Relaxed structures: Pd10CdGaAs2

The amount of Ag in Pd10CdGaAs2 was varied, by putting it in place of one Pd atom (next to 2 As) in cells of 28 and 14 atoms. In each cell the atoms and the lattice relaxed.

Ag substituting for Pd (next to 2 As) in Pd10CdGaAs2 (Pmmm), 5% Ag, relaxed in r2SCAN (VASP):
{"group": "Fmm2", "cell": {"a": 7.933, "b": 16.035, "c": 14.031}, "sites": [["Ag", "4a", 0, 0, 0.3877], ["As", "8c", 0, 0.1239, 0.0003], ["As", "8c", 0, 0.1304, 0.5031], ["Cd", "8d", 0.2433, 0, 0.7472], ["Ga", "8b", 0.25, 0.25, 0.2508], ["Pd", "4a", 0, 0, 0.1072], ["Pd", "4a", 0, 0, 0.6005], ["Pd", "4a", 0, 0, 0.8937], ["Pd", "8c", 0, 0.1306, 0.2503], ["Pd", "8c", 0, 0.1312, 0.7502], ["Pd", "8c", 0, 0.2484, 0.1095], ["Pd", "8c", 0, 0.249, 0.8922], ["Pd", "16e", 0.2484, 0.1278, 0.3927], ["Pd", "16e", 0.2498, 0.1282, 0.1083]]}

Ag substituting for Pd (next to 2 As) in Pd10CdGaAs2 (Pmmm), 5% Ag, relaxed in PBEsol (VASP):
{"group": "Fmm2", "cell": {"a": 7.88, "b": 15.9, "c": 13.895}, "sites": [["Ag", "4a", 0, 0, 0.6115], ["As", "8c", 0, 0.124, 0.9998], ["As", "8c", 0, 0.1299, 0.4972], ["Cd", "8d", 0.2443, 0, 0.2525], ["Ga", "8b", 0.25, 0.25, 0.2495], ["Pd", "4a", 0, 0, 0.1066], ["Pd", "4a", 0, 0, 0.3986], ["Pd", "4a", 0, 0, 0.8928], ["Pd", "8c", 0, 0.13, 0.7497], ["Pd", "8c", 0, 0.1305, 0.2499], ["Pd", "8c", 0, 0.2485, 0.8904], ["Pd", "8c", 0, 0.2491, 0.1081], ["Pd", "16e", 0.2485, 0.1278, 0.6074], ["Pd", "16e", 0.2498, 0.128, 0.8917]]}

Ag substituting for Pd (next to 2 As) in Pd10CdGaAs2 (Pmmm), 10% Ag, relaxed in r2SCAN (VASP):
14
Lattice="0 0 3.945 -7.0388 0 0 0 -8.092 0" pbc="T T T"
As -3.566 -6.161 0
Pd -0.007 -6.136 0
Pd -4.93 -4.046 0
Ag -1.956 -4.046 0
Pd -0.007 -1.956 0
As -3.566 -1.931 0
Pd -5.118 0 0
Pd -1.966 0 0
Pd -5.049 -6.12 1.972
Pd -2.02 -6.107 1.972
Cd -6.954 -4.046 1.972
Pd -5.049 -1.972 1.972
Pd -2.02 -1.985 1.972
Ga -0.023 0 1.972

Ag substituting for Pd (next to 2 As) in Pd10CdGaAs2 (Pmmm), 10% Ag, relaxed in PBEsol (VASP):
14
Lattice="0 0 3.9242 -6.9672 0 0 0 -8.0107 0" pbc="T T T"
As -3.525 -6.094 0
Pd -0.005 -6.064 0
Pd -4.89 -4.005 0
Ag -1.947 -4.005 0
As -3.525 -1.916 0
Pd -0.005 -1.946 0
Pd -5.066 0 0
Pd -1.942 0 0
Pd -4.998 -6.055 1.962
Pd -1.995 -6.045 1.962
Cd -6.895 -4.005 1.962
Pd -4.998 -1.956 1.962
Pd -1.995 -1.965 1.962
Ga -0.016 0 1.962
